Li2NbAsO6 (R3)

The starting structure is that of LiNbO3 (R-3), with 1/2 of the Nb replaced by As in one ordered arrangement.

How was it computed?
The geometry is from PBE (VASP, 520 eV cutoff) under symmetry constraints. Single-point runs followed with the hybrid HSE06@PBE (GPAW) and mBJ (VASP). Values from the machine-learned potential SevenNet-l3i5 follow a separate relaxation.

Computing times, on virtual CPUs of a shared server
Method | k-points | One run
PBE (VASP) | 6×6×6 | not given
mBJ (VASP) | 6×6×6 | not given
HSE06@PBE (GPAW) | 3×3×3 | 91 s on 2 CPUs
SevenNet-l3i5 | n/a | under 1 s on 1 CPU
One run is the wall time to compute the 10-atom cell from scratch, at fixed geometry with those k-points, plus any analysis of its bands, orbitals and charges, which differs between methods.

Where are the atoms?
The crystal is trigonal (R3). Its primitive cell in POSCAR format:
Li2NbAsO6
1.0
2.5487 1.4715 4.7471
-2.5487 1.4715 4.7471
0 -2.943 4.7471
Li O As Nb
2 6 1 1
Direct
0.6346 0.6346 0.6346
0.3595 0.3595 0.3595
0.0466 0.4612 0.7728
0.7728 0.0466 0.4612
0.4612 0.7728 0.0466
0.9592 0.5774 0.1938
0.1938 0.9592 0.5774
0.5774 0.1938 0.9592
0.8477 0.8477 0.8477
0.1472 0.1472 0.1472

Li has 6 O at 2.09 to 2.33 Å; Nb has 6 O at 1.92 to 2.10 Å; As has 6 O at 1.82 to 1.94 Å.

What does the calculation predict?
Property | Method and value
Band gap (eV) | PBE gives 2.82, HSE06@PBE gives 4.62, mBJ gives 4.02
Formation energy (eV/atom) | PBE gives −2.036, SevenNet-l3i5 gives −1.964
Volume per atom (Å³) | PBE gives 10.68, SevenNet-l3i5 gives 10.79
Bulk modulus (GPa) | SevenNet-l3i5 gives 80
Harmonic-mean electron mass (m_e) | PBE gives 1.074

In PBE the valence edge is mainly O p; the conduction edge is mainly Nb d and O p.

What is known of its stability?
At 0 K, SevenNet-l3i5 finds no imaginary vibration in a supercell of 80 atoms.